Relaxed structures: ThNi2

In ThNi2, one Ni atom in 16 was replaced by Pt or Au. All runs used one cell of 24 atoms, in which the atoms and the lattice relaxed.

Pt substituting for Ni in ThNi2 (Fd-3m), 1 in 16, relaxed in r2SCAN:
{"group": "R-3m", "cell": {"a": 10.344, "c": 12.699}, "sites": [["Ni", "9d", 0, 0.5, 0.5], ["Ni", "18f", 0, 0.2502, 0], ["Ni", "18h", 0.0842, 0.1683, 0.6705], ["Pt", "3b", 0, 0, 0.5], ["Th", "6c", 0, 0, 0.1227], ["Th", "18h", 0.0049, 0.5024, 0.8747]]}

Pt substituting for Ni in ThNi2 (Fd-3m), 1 in 16, relaxed in PBEsol:
{"group": "R-3m", "cell": {"a": 10.255, "c": 12.585}, "sites": [["Ni", "9d", 0, 0.5, 0.5], ["Ni", "18f", 0, 0.25, 0], ["Ni", "18h", 0.0843, 0.1685, 0.6703], ["Pt", "3b", 0, 0, 0.5], ["Th", "6c", 0, 0, 0.1229], ["Th", "18h", 0.0047, 0.5023, 0.8746]]}

Pt substituting for Ni in ThNi2 (Fd-3m), 1 in 16, relaxed in r2SCAN+rVV10:
{"group": "R-3m", "cell": {"a": 10.299, "c": 12.642}, "sites": [["Ni", "9d", 0, 0.5, 0.5], ["Ni", "18f", 0, 0.2502, 0], ["Ni", "18h", 0.0842, 0.1684, 0.6704], ["Pt", "3b", 0, 0, 0.5], ["Th", "6c", 0, 0, 0.1228], ["Th", "18h", 0.0049, 0.5025, 0.8747]]}

Au substituting for Ni in ThNi2 (Fd-3m), 1 in 16, relaxed in r2SCAN:
{"group": "R-3m", "cell": {"a": 10.399, "c": 12.662}, "sites": [["Au", "3b", 0, 0, 0.5], ["Ni", "9d", 0, 0.5, 0.5], ["Ni", "18f", 0, 0.25, 0], ["Ni", "18h", 0.085, 0.1699, 0.6708], ["Th", "6c", 0, 0, 0.1217], ["Th", "18h", 0.0097, 0.5048, 0.8744]]}

Au substituting for Ni in ThNi2 (Fd-3m), 1 in 16, relaxed in PBEsol:
{"group": "R-3m", "cell": {"a": 10.305, "c": 12.557}, "sites": [["Au", "3b", 0, 0, 0.5], ["Ni", "9d", 0, 0.5, 0.5], ["Ni", "18f", 0, 0.2498, 0], ["Ni", "18h", 0.085, 0.17, 0.6706], ["Th", "6c", 0, 0, 0.122], ["Th", "18h", 0.0092, 0.5046, 0.8745]]}

Au substituting for Ni in ThNi2 (Fd-3m), 1 in 16, relaxed in r2SCAN+rVV10:
{"group": "R-3m", "cell": {"a": 10.352, "c": 12.606}, "sites": [["Au", "3b", 0, 0, 0.5], ["Ni", "9d", 0, 0.5, 0.5], ["Ni", "18f", 0, 0.25, 0], ["Ni", "18h", 0.085, 0.1699, 0.6707], ["Th", "6c", 0, 0, 0.1218], ["Th", "18h", 0.0095, 0.5048, 0.8744]]}
